Relaxed structures: Sn6SSe3Te2

Biaxial strain was applied to Sn6SSe3Te2 in the (001) plane. Positive strain is tensile. Indices refer to the conventional cell of the ordered crystal (C2/m). The atoms and the rest of the lattice relaxed, so that the only stress is the imposed one.

Sn6SSe3Te2 (C2/m), -2.4% biaxial strain in the (001) plane, relaxed in r2SCAN (VASP):
{"group": "C2/m", "cell": {"a": 18.401, "b": 4.215, "c": 8.767, "beta": 102.0}, "sites": [["S", "2c", 0, 0, 0.5], ["Se", "2a", 0, 0, 0], ["Se", "4i", 0.1707, 0.5, 0.3369], ["Sn", "4i", 0.0036, 0.5, 0.2608], ["Sn", "4i", 0.1613, 0, 0.0928], ["Sn", "4i", 0.1629, 0, 0.5697], ["Te", "4i", 0.1656, 0.5, 0.8341]]}

Sn6SSe3Te2 (C2/m), -2.4% biaxial strain in the (001) plane, relaxed in PBEsol (VASP):
{"group": "C2/m", "cell": {"a": 18.166, "b": 4.167, "c": 8.66, "beta": 101.82}, "sites": [["S", "2c", 0, 0, 0.5], ["Se", "2a", 0, 0, 0], ["Se", "4i", 0.1712, 0.5, 0.3375], ["Sn", "4i", 0.0044, 0.5, 0.2609], ["Sn", "4i", 0.1613, 0, 0.0946], ["Sn", "4i", 0.1619, 0, 0.5704], ["Te", "4i", 0.1658, 0.5, 0.8352]]}

Sn6SSe3Te2 (C2/m), -1.2% biaxial strain in the (001) plane, relaxed in r2SCAN (VASP):
{"group": "C2/m", "cell": {"a": 18.627, "b": 4.266, "c": 8.701, "beta": 102.85}, "sites": [["S", "2c", 0, 0, 0.5], ["Se", "2a", 0, 0, 0], ["Se", "4i", 0.1708, 0.5, 0.3361], ["Sn", "4i", 0.0032, 0.5, 0.2615], ["Sn", "4i", 0.1612, 0, 0.0938], ["Sn", "4i", 0.1631, 0, 0.5702], ["Te", "4i", 0.1654, 0.5, 0.8336]]}

Sn6SSe3Te2 (C2/m), -1.2% biaxial strain in the (001) plane, relaxed in PBEsol (VASP):
{"group": "C2/m", "cell": {"a": 18.389, "b": 4.218, "c": 8.594, "beta": 102.7}, "sites": [["S", "2c", 0, 0, 0.5], ["Se", "2a", 0, 0, 0], ["Se", "4i", 0.1712, 0.5, 0.3365], ["Sn", "4i", 0.0042, 0.5, 0.2613], ["Sn", "4i", 0.1614, 0, 0.0948], ["Sn", "4i", 0.162, 0, 0.5701], ["Te", "4i", 0.1657, 0.5, 0.8344]]}

Sn6SSe3Te2 (C2/m), +1.2% biaxial strain in the (001) plane, relaxed in r2SCAN (VASP):
{"group": "C2/m", "cell": {"a": 19.08, "b": 4.37, "c": 8.583, "beta": 104.34}, "sites": [["S", "2c", 0, 0, 0.5], ["Se", "2a", 0, 0, 0], ["Se", "4i", 0.172, 0.5, 0.3344], ["Sn", "4i", 0.0019, 0.5, 0.2636], ["Sn", "4i", 0.1606, 0, 0.0961], ["Sn", "4i", 0.1644, 0, 0.5719], ["Te", "4i", 0.1649, 0.5, 0.8324]]}

Sn6SSe3Te2 (C2/m), +1.2% biaxial strain in the (001) plane, relaxed in PBEsol (VASP):
{"group": "C2/m", "cell": {"a": 18.835, "b": 4.32, "c": 8.459, "beta": 104.37}, "sites": [["S", "2c", 0, 0, 0.5], ["Se", "2a", 0, 0, 0], ["Se", "4i", 0.1716, 0.5, 0.3357], ["Sn", "4i", 0.0034, 0.5, 0.2625], ["Sn", "4i", 0.1612, 0, 0.096], ["Sn", "4i", 0.1622, 0, 0.5699], ["Te", "4i", 0.1656, 0.5, 0.8337]]}

Sn6SSe3Te2 (C2/m), +2.4% biaxial strain in the (001) plane, relaxed in r2SCAN (VASP):
{"group": "C2/m", "cell": {"a": 19.307, "b": 4.422, "c": 8.513, "beta": 105.13}, "sites": [["S", "2c", 0, 0, 0.5], ["Se", "2a", 0, 0, 0], ["Se", "4i", 0.1736, 0.5, 0.3335], ["Sn", "4i", 0.0007, 0.5, 0.2652], ["Sn", "4i", 0.1598, 0, 0.0969], ["Sn", "4i", 0.1654, 0, 0.5725], ["Te", "4i", 0.1649, 0.5, 0.8316]]}

Sn6SSe3Te2 (C2/m), +2.4% biaxial strain in the (001) plane, relaxed in PBEsol (VASP):
{"group": "C2/m", "cell": {"a": 19.059, "b": 4.371, "c": 8.384, "beta": 105.16}, "sites": [["S", "2c", 0, 0, 0.5], ["Se", "2a", 0, 0, 0], ["Se", "4i", 0.1723, 0.5, 0.3354], ["Sn", "4i", 0.0029, 0.5, 0.2633], ["Sn", "4i", 0.1611, 0, 0.0966], ["Sn", "4i", 0.1626, 0, 0.5699], ["Te", "4i", 0.1656, 0.5, 0.8333]]}

Sn6SSe3Te2 (C2/m), +2.4% biaxial strain in the (001) plane, other dimensions held, relaxed in r2SCAN (VASP):
{"group": "C2/m", "cell": {"a": 19.306, "b": 4.422, "c": 8.653, "beta": 103.91}, "sites": [["S", "2c", 0, 0, 0.5], ["Se", "2a", 0, 0, 0], ["Se", "4i", 0.1728, 0.5, 0.3341], ["Sn", "4i", 0.0003, 0.5, 0.2653], ["Sn", "4i", 0.1593, 0, 0.0963], ["Sn", "4i", 0.1663, 0, 0.5733], ["Te", "4i", 0.1647, 0.5, 0.8321]]}

Sn6SSe3Te2 (C2/m), +2.4% biaxial strain in the (001) plane, other dimensions held, relaxed in PBEsol (VASP):
{"group": "C2/m", "cell": {"a": 19.058, "b": 4.371, "c": 8.542, "beta": 103.83}, "sites": [["S", "2c", 0, 0, 0.5], ["Se", "2a", 0, 0, 0], ["Se", "4i", 0.1708, 0.5, 0.3355], ["Sn", "4i", 0.0026, 0.5, 0.2624], ["Sn", "4i", 0.1607, 0, 0.0954], ["Sn", "4i", 0.1629, 0, 0.5701], ["Te", "4i", 0.1655, 0.5, 0.8335]]}
